SrRuRhAs2 (I-4m2)

This crystal was derived from CaRuRhAs2 (I-4m2) by replacing Ca by Sr.

Method
Structure relaxed by PBEsol in our DFT code. Relaxed separately: the hybrid HSE06 (our DFT code).

Computing times, on virtual CPUs of a shared AMD EPYC server
Method | k-points | One run
PBEsol (our DFT code) | 9×9×9 | 42 s on 1 CPU
r2SCAN (our DFT code) | 9×9×9 | 62 s on 1 CPU
HSE06 (our DFT code) | 7×7×7 | 53 s on 4 CPUs
One run is the wall time to compute the 5-atom cell from scratch, at fixed geometry with those k-points, plus any analysis of its bands, orbitals and charges, which differs between methods.

The plasma energy is the unscreened one, from the bands' slopes on the Fermi surface, which was sampled on a fine grid of its own, and not on the k-mesh. It is not the plasmon's energy, which is shifted by transitions between bands. Among metals that have been measured, Drude fits to optical data mostly come within 10% of such values for simple and noble metals. They are up to about 40% lower for transition metals and their compounds, and lower still for strongly correlated ones. The mean over directions is a root mean square. The resistivity is only the part that phonons cause in a perfect, ordered crystal, by the Boltzmann equation with harmonic phonons and no thermal expansion. In tests, half of 74 compounds measured 1.1 to 2 times r2SCAN's value, or 1.2 to 2.1 times PBEsol's, in part from their defects. A quarter measured more, carbides often several times as much, and a few about a third less than was computed. The mean over directions is the inverse of the mean conductivity, and is near a polycrystal's value. HSE06 tends to make a metal's bands too wide and its moments too large, so a GGA is often nearer to measurement.

Structure
The crystal is tetragonal (I-4m2). Its primitive cell in POSCAR format:
SrRuRhAs2
1.0
0 -4.0693 0
-4.0693 0 0
2.0346 -2.0346 -5.845
Sr As Ru Rh
1 2 1 1
Direct
0 0 0
0.3623 0.6377 0.2754
0.6377 0.3623 0.7246
0.25 0.25 0.5
0.75 0.75 0.5

Stability
At 0 K, PBEsol finds no imaginary vibration in a supercell of 320 atoms.

Properties
Formation energy (eV/atom): PBEsol gives −0.763, HSE06 gives −0.925
Volume per atom (Å³): PBEsol gives 19.36, HSE06 gives 19.77
Resistivity from phonons at 300 K (mean over directions), in μΩ cm: PBEsol gives 44.8
Drude plasma energy (mean over directions), in eV: PBEsol gives 3.57

It has no band gap in PBEsol. It has none in HSE06 either. VdW-DF2 in the program VASP disagrees on the volume per atom, giving 22.07 Å³.